Computed properties of Ag2Ga2SSe3 (P3m1)

This crystal was built from In2Ga2SSe3 (P3m1; itself made from GaSe by substitution) by replacing In by Ag.

GPAW relaxed the cell in PBE+D3(BJ), with GPAW's PBE PAW data sets, plane waves to 550 eV, Gaussian smearing of 0.1 eV, D3(BJ) dispersion.

Computing times, on virtual CPUs of a shared Intel Xeon (Granite Rapids) server
Method | k-points | One run
PBE+D3(BJ) (GPAW) | 11×11×2 | 3.3 min on 2 CPUs
HSEsol (our DFT code) | 6×6×1 | not given
One run is the wall time to compute the 8-atom cell from scratch, at fixed geometry with those k-points, plus any analysis of its bands, orbitals and charges, which differs between methods.

A machine-learned potential finds that this structure, once disturbed, distorts and gains at least 227 meV per atom. The density of states is a broadened average over interpolated bands, and can be 20% or more from the value at the Fermi level itself. In a related crystal, the density of states at E_F still moved on a denser k-mesh. The formation energy's elemental references include the S8 molecule.

Formation energy (eV/atom): PBE+D3(BJ) gives −0.001
Volume per atom (Å³): PBE+D3(BJ) gives 24.12
Density of states at E_F (states/eV per atom): PBE+D3(BJ) gives 0.72

It has no band gap in PBE+D3(BJ), and the states at the Fermi level are mainly Se p and Ag d. LDA in our DFT code has no result, as its relaxation didn't settle in 14 steps.

data_Ag2Ga2SSe3
_symmetry_space_group_name_H-M 'P3m1'
_symmetry_Int_Tables_number 156
_cell_length_a 3.862
_cell_length_b 3.862
_cell_length_c 14.939
_cell_angle_alpha 90
_cell_angle_beta 90
_cell_angle_gamma 120
loop_
_atom_site_label
_atom_site_fract_x
_atom_site_fract_y
_atom_site_fract_z
S1 0.3333 0.6667 0.096
Ga1 0 0 0.1615
Ga2 0.3333 0.6667 0.6681
Se1 0 0 0.5906
Se2 0.3333 0.6667 0.4057
Se3 0 0 0.9113
Ag1 0.3333 0.6667 0.8366
Ag2 0 0 0.3301